Monoclinic MoTiSn2Se8 from first principles

This crystal was derived from WTiSn2S8 (C2/m; itself made from SnS2 by substitution) by replacing S by Se, then replacing W by Mo.

Method
We optimised the atoms and lattice with plane-wave r2SCAN in VASP, keeping the symmetry. For comparison we relaxed it with PBEsol (VASP) and the machine-learned potential PET-OMat-S.

Computing times, on virtual CPUs of a shared Intel Xeon server
Method | k-points | One run
r2SCAN (VASP) | 5×5×6 | not given
r2SCAN (GPAW) | 5×5×6 | 8.3 min on 8 CPUs
PBEsol (VASP) | 5×5×6 | not given
OFR2 (VASP) | 5×5×6 | not given
PET-OMat-S | n/a | under 1 s on 1 CPU
One run is the wall time to compute the 12-atom cell from scratch, at fixed geometry with those k-points, plus any analysis of its bands, orbitals and charges, which differs between methods.

The density of states is a broadened average over interpolated bands, and can be 20% or more from the value at the Fermi level itself.

Properties
Formation energy (eV/atom): r2SCAN gives −0.585, PBEsol gives −0.507, PET-OMat-S gives −0.507
Volume per atom (Å³): r2SCAN gives 25.46, PBEsol gives 24.39, PET-OMat-S gives 26.36
Bulk modulus (GPa): PET-OMat-S gives 27
Density of states within 0.4 eV of E_F (states/eV per atom): r2SCAN gives 0.50, PBEsol gives 0.51

It has no band gap in r2SCAN, and the states at the Fermi level are mainly Mo d and Se p. The hybrid HSE06 in the program VASP has no result, as it failed a test of convergence.

Stability
At 0 K, PET-OMat-S finds it unstable, with imaginary vibration at the zone centre (down to 86i cm⁻¹).

Structure
data_MoTiSn2Se8
_symmetry_space_group_name_H-M 'C2/m'
_symmetry_Int_Tables_number 12
_cell_length_a 13.001
_cell_length_b 7.886
_cell_length_c 7.067
_cell_angle_alpha 90
_cell_angle_beta 122.51
_cell_angle_gamma 90
loop_
_atom_site_label
_atom_site_fract_x
_atom_site_fract_y
_atom_site_fract_z
Se1 0.2346 0 0.7554
Se2 0.0001 0.2368 0.2483
Se3 0.2306 0 0.2137
Ti1 0 0 0.5
Sn1 0.25 0.25 0.5
Mo1 0 0 0